Crystal record: CsCaI2Br (P4/mmm)

CsCaI2Br was derived from CsPbI2Br (P4/mmm; itself made from CsPbI3 by substitution) by replacing Pb by Ca.

How was it computed?
The geometry is from LDA (Quantum ESPRESSO, 60 Ry cutoff) under symmetry constraints. Single-point runs followed with the hybrid HSE03 (VASP). Values from the machine-learned potential PET-MAD-S 1.6 follow a separate relaxation.

Computing times, on virtual CPUs of a shared server
Method | k-points | One run
LDA (Quantum ESPRESSO) | 4×4×4 | 2.1 min on 2 CPUs
r2SCAN (VASP) | 4×4×4 | not given
HSE03 (VASP) | 2×2×3 | not given
PET-MAD-S 1.6 | n/a | under 1 s on 1 CPU
One run is the wall time to compute the 5-atom cell from scratch, at fixed geometry with those k-points, plus any analysis of its bands, orbitals and charges, which differs between methods.

A machine-learned potential finds that this structure, once disturbed, distorts and gains at least 10 meV per atom. Spin-orbit coupling is left out of the properties listed below, though the crystal holds I. The formation energy's elemental references include the Br2 molecule and the I2 molecule.

Where are the atoms?
The crystal is tetragonal (P4/mmm). Its primitive cell in JSON:
{"lattice_angstrom": [[5.9905, 0.0, 0.0], [0.0, 5.9905, 0.0], [0.0, 0.0, 5.4879]], "species": ["Br", "I", "I", "Cs", "Ca"], "fractional": [[0.0, 0.0, 0.5], [0.5, 0.0, 0.0], [0.0, 0.5, 0.0], [0.5, 0.5, 0.5], [0.0, 0.0, 0.0]]}

Ca has 2 Br at 2.74 and 4 I at 3.00 Å.

What is known of its stability?
At 0 K, LDA finds a vibration that is very soft or unstable.

What does the calculation predict?
Property | LDA | HSE03 | PET-MAD-S 1.6
Band gap (eV) | 3.51 | 4.55 | n/a
Formation energy (eV/atom) | −2.051 | n/a | −2.113
Volume per atom (Å³) | 39.39 | n/a | 43.59
Bulk modulus (GPa) | n/a | n/a | 17
Highest TO phonon at Γ (cm⁻¹) | 237 | n/a | 211

In LDA the gap is indirect; the valence edge is mainly I p; the conduction edge is mainly Ca d.